Relaxed structures: VWSi4

Biaxial strain was applied to VWSi4 in the (001) plane. Positive strain is tensile. Indices refer to the conventional cell of the ordered crystal (C2/m). On the tetragonal axes of the simpler crystal in which V and W aren't told apart, (001) is of the type {101}. The atoms and the rest of the lattice relaxed, so that the only stress is the imposed one.

VWSi4 (C2/m), +1% biaxial strain in the (001) plane, relaxed in PBE (VASP):
{"group": "C2/m", "cell": {"a": 8.544, "b": 3.227, "c": 6.325, "beta": 112.2}, "sites": [["Si", "4i", 0.164, 0.5, 0.3258], ["Si", "4i", 0.1656, 0.5, 0.8389], ["V", "2a", 0, 0, 0], ["W", "2c", 0, 0, 0.5]]}

VWSi4 (C2/m), +2% biaxial strain in the (001) plane, relaxed in PBE (VASP):
{"group": "C2/m", "cell": {"a": 8.628, "b": 3.259, "c": 6.294, "beta": 112.34}, "sites": [["Si", "4i", 0.1637, 0.5, 0.3258], ["Si", "4i", 0.1651, 0.5, 0.8386], ["V", "2a", 0, 0, 0], ["W", "2c", 0, 0, 0.5]]}

VWSi4 (C2/m), +3% biaxial strain in the (001) plane, relaxed in PBE (VASP):
{"group": "C2/m", "cell": {"a": 8.713, "b": 3.291, "c": 6.26, "beta": 112.45}, "sites": [["Si", "4i", 0.1633, 0.5, 0.3257], ["Si", "4i", 0.1646, 0.5, 0.8384], ["V", "2a", 0, 0, 0], ["W", "2c", 0, 0, 0.5]]}

VWSi4 (C2/m), +3% biaxial strain in the (001) plane, other dimensions held, relaxed in PBE (VASP):
{"group": "C2/m", "cell": {"a": 8.713, "b": 3.291, "c": 6.384, "beta": 112.64}, "sites": [["Si", "4i", 0.1632, 0.5, 0.3263], ["Si", "4i", 0.1648, 0.5, 0.8378], ["V", "2a", 0, 0, 0], ["W", "2c", 0, 0, 0.5]]}
